Relaxed structures: HfSn3S3Se5

One point defect at a time was put into HfSn3S3Se5: Se vacancy (site 3 of 5); Sn-on-Se antisite (site 3 of 5); Se-on-Sn antisite (site 3 of 3). The perfect cell has 36 atoms. Its lattice was held, and the atoms relaxed.

HfSn3S3Se5 (P3m1), relaxed in rVV10:
{"group": "P3m1", "cell": {"a": 3.831, "c": 24.145}, "sites": [["Hf", "1a", 0, 0, 0.9951], ["S", "1b", "1/3", "2/3", 0.315], ["S", "1c", "2/3", "1/3", 0.6859], ["S", "1c", "2/3", "1/3", 0.9393], ["Se", "1b", "1/3", "2/3", 0.0614], ["Se", "1b", "1/3", "2/3", 0.5684], ["Se", "1b", "1/3", "2/3", 0.8145], ["Se", "1c", "2/3", "1/3", 0.1864], ["Se", "1c", "2/3", "1/3", 0.4326], ["Sn", "1a", 0, 0, 0.254], ["Sn", "1a", 0, 0, 0.5005], ["Sn", "1a", 0, 0, 0.7469]]}

A neutral Se vacancy (site 3 of 5) in HfSn3S3Se5 (P3m1), 36-atom cell, relaxed in rVV10:
35
Lattice="5.7461 -3.3175 0 -5.7461 -3.3175 0 0 0 -24.1445" pbc="T T T"
Hf -5.716 -3.3 -24.045
Hf -1.885 -3.3 -24.045
Hf 1.946 -3.3 -24.042
S -3.801 -4.405 -22.695
S 0.03 -4.406 -22.695
S -1.884 -1.089 -22.695
Se -3.981 -2.3 -19.658
Se -0.152 -2.298 -19.658
Se 3.684 -2.296 -19.669
Sn -2.074 -3.41 -18.03
Sn 1.765 -3.405 -18.033
Sn -0.159 -0.092 -18.03
S -0.174 -4.524 -16.56
S 3.664 -4.509 -16.552
S 1.758 -1.207 -16.552
Se 1.723 -5.464 -13.809
Se -0.04 -2.411 -13.809
Se 3.563 -2.366 -13.453
Sn -2.131 -3.221 -12.336
Sn -0.024 -0.236 -12.336
Sn 1.721 -3.43 -11.496
Se -3.821 -4.049 -10.416
Se -1.586 -1.285 -10.416
S -1.718 -5.415 -7.666
S 2.097 -5.376 -7.639
S 0.223 -2.132 -7.639
Sn 0.189 -6.514 -6.184
Sn -1.716 -3.214 -6.184
Sn 2.102 -3.21 -6.135
Se -3.643 -4.297 -4.543
Se 0.164 -4.329 -4.518
Se -1.712 -1.007 -4.543
Se -1.884 -5.511 -1.502
Se 1.949 -5.509 -1.502
Se 0.034 -2.193 -1.502

A neutral Sn-on-Se antisite (site 3 of 5) in HfSn3S3Se5 (P3m1), 36-atom cell, relaxed in rVV10:
36
Lattice="5.7461 -3.3175 0 -5.7461 -3.3175 0 0 0 -24.1445" pbc="T T T"
Hf -2.017 -3.365 -23.99
Hf 1.813 -3.366 -23.991
Hf 5.644 -3.366 -23.99
S -0.101 -4.471 -22.647
S 3.731 -4.47 -22.647
S 1.816 -1.153 -22.647
Se 1.831 -5.569 -19.752
Se -0.08 -2.258 -19.753
Se 3.741 -2.26 -19.751
Sn -1.997 -3.362 -18.137
Sn 1.831 -3.362 -18.128
Sn 5.664 -3.36 -18.135
S -0.086 -4.468 -16.645
S -1.993 -1.155 -16.645
S 1.831 -1.143 -16.645
Se 3.619 -2.332 -13.969
Se 1.943 -5.209 -13.925
Se 0.288 -2.336 -13.909
Sn -5.705 -3.302 -12.821
Sn -1.894 -3.282 -12.837
Sn 2.309 -3.084 -11.39
Se -2.816 -3.689 -10.44
Se -0.781 -0.576 -10.424
Sn -0.166 -4.506 -9.39
S 3.791 -2.22 -7.563
S -4.025 -2.369 -7.537
S -0.243 -2.279 -7.535
Sn -2.035 -3.385 -5.955
Sn 1.758 -3.394 -5.964
Sn 5.617 -3.367 -5.955
Se -2.016 -1.184 -4.355
Se 1.785 -1.134 -4.354
Se -0.142 -4.493 -4.341
Se 1.816 -5.576 -1.443
Se -0.1 -2.258 -1.443
Se 3.728 -2.26 -1.445

A neutral Se-on-Sn antisite (site 3 of 3) in HfSn3S3Se5 (P3m1), 36-atom cell, relaxed in rVV10:
{"group": "P31m", "cell": {"a": 6.635, "c": 24.145}, "sites": [["Hf", "1a", 0, 0, 0.9955], ["Hf", "2b", "1/3", "2/3", 0.9953], ["S", "3c", 0, 0.3328, 0.9396], ["S", "3c", 0, 0.3333, 0.6858], ["S", "3c", 0, 0.6619, 0.315], ["Se", "1a", 0, 0, 0.2473], ["Se", "3c", 0, 0.3256, 0.1864], ["Se", "3c", 0, 0.3324, 0.4322], ["Se", "3c", 0, 0.666, 0.0618], ["Se", "3c", 0, 0.666, 0.568], ["Se", "3c", 0, 0.6666, 0.8144], ["Sn", "1a", 0, 0, 0.5004], ["Sn", "1a", 0, 0, 0.7468], ["Sn", "2b", "1/3", "2/3", 0.2581], ["Sn", "2b", "1/3", "2/3", 0.4999], ["Sn", "2b", "1/3", "2/3", 0.7468]]}
